Computed properties of Fe4B3 (C2/c)

Fe4B3 was derived from Ni4B3 (C2/c) by replacing Ni by Fe.

Method
PBEsol: plane-wave DFT, gave the structure
SevenNet-0: machine-learned potential, relaxed for itself
r2SCAN: meta-GGA DFT, at the PBEsol geometry

Computing times, on virtual CPUs of a shared Intel Xeon (Granite Rapids) server
Method | k-points | One run
PBEsol | 9×9×4 | 2 min on 6 CPUs
r2SCAN | 9×9×4 | 2.5 min on 4 CPUs
SevenNet-0 | n/a | under 1 s on 1 CPU
One run is the wall time to compute the 14-atom cell from scratch, at fixed geometry with those k-points, plus any analysis of its bands, orbitals and charges, which differs between methods.

The density of states is a broadened average over interpolated bands, and can be 20% or more from the value at the Fermi level itself. The spins were started parallel, and another order may lie lower.

Structure
The crystal is monoclinic (C2/c). Its primitive cell in fractional coordinates:
a, b, c = 4.016, 4.016, 7.531 Å; α, β, γ = 98.66°, 98.66°, 75.55°
B 0.6827 0.8521 0.5541
B 0.8521 0.6827 0.0541
B 0.1479 0.3173 0.9459
B 0.0714 0.9286 0.25
B 0.3173 0.1479 0.4459
B 0.9286 0.0714 0.75
Fe 0.3758 0.2251 0.7197
Fe 0.7749 0.6242 0.7803
Fe 0.7073 0.2048 0.029
Fe 0.2251 0.3758 0.2197
Fe 0.2048 0.7073 0.529
Fe 0.2927 0.7952 0.971
Fe 0.7952 0.2927 0.471
Fe 0.6242 0.7749 0.2803

Stability
At 0 K, SevenNet-0 finds no imaginary vibration in a supercell of 56 atoms.

Properties
Property | Method and value
Formation energy (eV/atom) | PBEsol gives −0.394, SevenNet-0 gives −0.371
Spin moment per atom (μB) | PBEsol gives 0.88, r2SCAN gives 1.14
Volume per atom (Å³) | PBEsol gives 8.25, SevenNet-0 gives 8.64
Bulk modulus (GPa) | SevenNet-0 gives 257
Density of states within 0.4 eV of E_F (states/eV per atom) | PBEsol gives 0.68, r2SCAN gives 0.47

It has no band gap in PBEsol, and the states at the Fermi level are mainly Fe d.